Trigonal Mg2Hg4SSe5 from first principles

Mg2Hg4SSe5 was built from Pb2Cd4SSe5 (P3m1; itself made from CdSe by substitution) by replacing Cd by Hg, then replacing Pb by Mg.

Method
r2SCAN: meta-GGA DFT (VASP), gave the structure
HSE06: hybrid DFT (VASP), at the r2SCAN geometry
PBEsol: plane-wave DFT (VASP), relaxed for itself

Computing times, on virtual CPUs of a shared Intel Xeon server
Method | k-points | One run
r2SCAN (VASP) | 6×6×1 | not given
PBEsol (VASP) | 6×6×1 | not given
SCAN (GPAW) | 6×6×1 | 12 min on 8 CPUs
TPSSh (VASP) | 4×4×1 | not given
HSE06 (VASP) | 4×4×1 | not given
One run is the wall time to compute the 12-atom cell from scratch, at fixed geometry with those k-points, plus any analysis of its bands, orbitals and charges, which differs between methods.

Spin-orbit coupling is left out of the properties listed below, though the crystal holds Hg. The formation energy's elemental references include the S8 molecule. Optical values are for the mean permittivity over polarisations, from direct transitions, broadened by 0.1 eV or more, and lack excitons, local fields and phonons. They have a k-mesh of their own (8×8×2), which can leave them a few per cent off. In tests on known crystals, the index and extinction at 193 nm were typically 0.1 off, and at times 0.6.

Structure
The crystal is trigonal (P3m1). Its primitive cell in fractional coordinates:
a, b, c = 4.296, 4.296, 20.973 Å; α, β, γ = 90°, 90°, 120°
S 0.3333 0.6667 0.4503
Se 0.6667 0.3333 0.2961
Se 0.3333 0.6667 0.1373
Se 0.6667 0.3333 0.6157
Se 0.6667 0.3333 0.9628
Se 0.3333 0.6667 0.7892
Hg 0.6667 0.3333 0.4875
Hg 0.3333 0.6667 0.6614
Hg 0.6667 0.3333 0.8352
Hg 0.3333 0.6667 0.0095
Mg 0.6667 0.3333 0.1734
Mg 0.3333 0.6667 0.3332

Properties
Property | r2SCAN | HSE06 | PBEsol
Band gap (eV) | 0.00 | 0.45 | 0.00
Formation energy (eV/atom) | −0.640 | n/a | −0.532
Volume per atom (Å³) | 27.93 | n/a | 27.48
Reflectance at 589 nm (%) | 24.3 | n/a | 27.2
Refractive index at 589 nm | 2.84 | n/a | 3.00
Extinction coefficient at 193 nm | 1.71 | n/a | 1.97

It has no band gap in r2SCAN.

Stability
At 0 K, the machine-learned potential PET-MAD-S 1.6+D3(BJ) finds no imaginary vibration in a supercell of 48 atoms.